NiCoIrAl3 (P4mm)

NiCoIrAl3 was modelled from RhCoPtAl3 (P4mm; itself made from PtAl by substitution) by replacing Rh by Ni, then replacing Pt by Ir.

Method
GPAW relaxed the cell in PBE, with GPAW's PBE PAW data sets, plane waves to 650 eV, Gaussian smearing of 0.1 eV. That geometry also served for r2SCAN (VASP). A copy was also relaxed with the machine-learned potential PET-OMat-S and PBEsol (VASP).

Computing times, on virtual CPUs of a shared server
Method | k-points | One run
PBE (GPAW) | 13×13×4 | 3.2 min on 8 CPUs
PBEsol (VASP) | 13×13×4 | not given
r2SCAN (VASP) | 13×13×4 | not given
PET-OMat-S | n/a | under 1 s on 1 CPU
One run is the wall time to compute the 6-atom cell from scratch, at fixed geometry with those k-points, plus any analysis of its bands, orbitals and charges, which differs between methods.

The density of states is a broadened average over interpolated bands, and can be 20% or more from the value at the Fermi level itself. Bulk NiCoIrAl3 was computed with parallel spins. At its relaxed geometry under PBE, one antiparallel start ends about 40 meV per magnetic atom higher, and no other order was tried.

Structure
The crystal is tetragonal (P4mm). Its primitive cell in extended XYZ format, in Å:
6
Lattice="2.9461 0 0 0 -2.9461 0 0 0 -8.7" pbc="T T T"
Al 0 0 -8.582
Al 0 0 -5.823
Al 0 0 -2.996
Co 1.473 -1.473 -7.195
Ni 1.473 -1.473 -4.397
Ir 1.473 -1.473 -1.457

Stability
At 0 K, PET-OMat-S finds no imaginary vibration in a supercell of 24 atoms.

Properties
Property | Method and value
Formation energy (eV/atom) | PBE gives −0.707, PET-OMat-S gives −0.728, PBEsol gives −0.741
Spin moment per atom (μB) | PBE gives 0.10, r2SCAN gives 0.13, PBEsol gives 0.09
Volume per atom (Å³) | PBE gives 12.59, PET-OMat-S gives 12.50, PBEsol gives 12.19
Bulk modulus (GPa) | PET-OMat-S gives 183
Density of states at E_F (states/eV per atom) | PBE gives 0.37, r2SCAN gives 0.30, PBEsol gives 0.40

It has no band gap in PBE.